Relaxed structures: Sn3Ge3N8

In Sn3Ge3N8, one Ge atom in 6 (site 1 of 2) was replaced by Al or Sb. All runs used one cell of 28 atoms, in which the atoms and the lattice relaxed.

Sn3Ge3N8 (C2), relaxed in r2SCAN (VASP):
{"group": "C2", "cell": {"a": 10.025, "b": 7.192, "c": 7.012, "beta": 133.73}, "sites": [["Ge", "2a", 0, 0.3933, 0], ["Ge", "4c", 0.242, 0.7471, 0.1066], ["N", "4c", 0.0314, 0.7628, 0.7577], ["N", "4c", 0.0327, 0.2516, 0.8076], ["N", "4c", 0.2209, 0.5308, 0.2325], ["N", "4c", 0.2465, 0.461, 0.7393], ["Sn", "2b", 0, 0.5911, 0.5], ["Sn", "4c", 0.1101, 0.0045, 0.3634]]}

Al substituting for Ge (site 1 of 2) in Sn3Ge3N8 (C2), 1 in 6, spin-polarized, relaxed in r2SCAN (VASP):
28
Lattice="5.0164 -0.0048 4.9311 -0.0033 7.1666 -0.0036 -5.1846 -0.0002 5.0979" pbc="T T T"
N 0.951 1.784 1.283
N 1.209 5.492 1.545
Ge -0.574 5.355 1.902
Ge 0.491 1.773 3.111
N -1.296 1.889 3.485
N 1.264 3.311 3.747
N -1.041 5.378 3.72
N -3.826 6.874 3.832
N 1.118 0.243 4.005
N -3.993 3.796 4.032
Sn 3.186 0.055 4.247
Sn -1.935 3.622 4.344
Ge 4.995 2.777 4.931
Ge -0.11 6.381 5.022
Sn 1.77 3.607 5.688
Sn -3.311 0.031 5.772
N 3.821 3.809 5.984
N -1.283 0.212 6.061
N 3.654 6.868 6.182
N -1.447 3.305 6.254
N 0.878 5.375 6.287
N 1.135 1.895 6.545
Al -0.674 1.778 6.928
Sn 2.422 0.636 7.466
Sn -2.666 4.211 7.541
Ge 0.398 5.347 8.11
N -1.384 5.479 8.496
N -1.132 1.809 8.766

Al substituting for Ge (site 1 of 2) in Sn3Ge3N8 (C2), 1 in 6, spin-polarized, relaxed in PBE (Quantum ESPRESSO):
28
Lattice="5.063 0.0004 4.9798 -0.0013 7.2247 0.0018 -5.2355 0.0022 5.151" pbc="T T T"
N 0.966 1.801 1.299
N 1.218 5.533 1.556
Ge -0.58 5.399 1.929
Ge 0.5 1.788 3.144
N -1.304 1.906 3.533
N 1.276 3.345 3.786
N -1.056 5.421 3.764
N -3.862 6.939 3.873
N 1.127 0.229 4.023
N -4.033 3.832 4.085
Sn 3.209 0.062 4.298
Sn -1.959 3.652 4.399
Ge 5.043 2.805 4.982
Ge -0.108 6.434 5.074
Sn -3.345 0.032 5.828
Sn 1.785 3.632 5.75
N 3.855 3.845 6.044
N -1.296 0.219 6.119
N -1.466 3.334 6.328
N 3.691 6.936 6.255
N 0.889 5.422 6.354
N 1.142 1.909 6.605
Al -0.674 1.795 7.006
Sn 2.442 0.66 7.541
Sn -2.694 4.256 7.625
Ge 0.406 5.399 8.195
N -1.396 5.54 8.58
N -1.144 1.829 8.858

Sb substituting for Ge (site 1 of 2) in Sn3Ge3N8 (C2), 1 in 6, relaxed in r2SCAN (VASP) (doubtful):
28
Lattice="5.0542 0.0492 5.0298 0.0205 7.2402 0.0508 -5.1972 0.0217 5.1735" pbc="T T T"
Ge 0.025 2.884 0.106
N 0.989 1.824 1.348
N 1.208 5.54 1.569
Ge -0.561 5.409 1.985
Sn -2.507 0.684 2.637
Ge 0.549 1.826 3.202
N -1.242 1.965 3.578
N 1.343 3.372 3.836
N -1.012 5.427 3.809
N 1.12 0.237 4.034
N -4.007 3.861 4.114
Sn 3.155 0.065 4.403
Sn -1.952 3.685 4.402
Ge -0.06 6.421 5.092
Sn -3.424 0.05 5.823
Sn 1.851 3.716 5.788
N -1.349 0.155 6.014
N 3.873 3.935 6.155
N -1.458 3.441 6.379
N 0.893 5.449 6.42
N 3.714 6.991 6.381
N 1.269 1.954 6.629
Sb -0.655 1.752 7.101
Sn -2.652 4.405 7.721
Ge 0.438 5.474 8.273
N -1.345 5.634 8.684
N 1.208 7.041 8.912
N -1.146 1.917 9.109

Sb substituting for Ge (site 1 of 2) in Sn3Ge3N8 (C2), 1 in 6, relaxed in PBE (Quantum ESPRESSO):
28
Lattice="5.0945 0.0415 5.0588 0.0178 7.3015 0.0423 -5.2668 0.0175 5.2317" pbc="T T T"
Ge 0.023 2.905 0.096
N 0.998 1.841 1.354
N 1.214 5.581 1.569
Ge -0.571 5.452 1.998
Sn 2.559 4.409 2.557
Sn -2.539 0.675 2.669
Ge 0.542 1.838 3.224
N -1.264 1.968 3.622
N -1.049 5.48 3.837
N 1.335 3.405 3.859
N 1.118 0.232 4.063
N -4.067 3.882 4.146
Sn 3.172 0.051 4.432
Sn -1.989 3.711 4.434
Ge -0.077 6.476 5.134
Sn 1.857 3.742 5.83
Sn -3.473 0.044 5.888
N -1.374 0.151 6.096
N 3.899 3.951 6.192
N -1.491 3.472 6.432
N 3.741 7.045 6.418
N 0.89 5.493 6.469
N 1.275 1.956 6.671
Sb -0.665 1.773 7.157
Ge 0.415 5.511 8.336
N -1.384 5.666 8.757
N 1.186 7.1 8.976
N -1.196 1.918 9.169
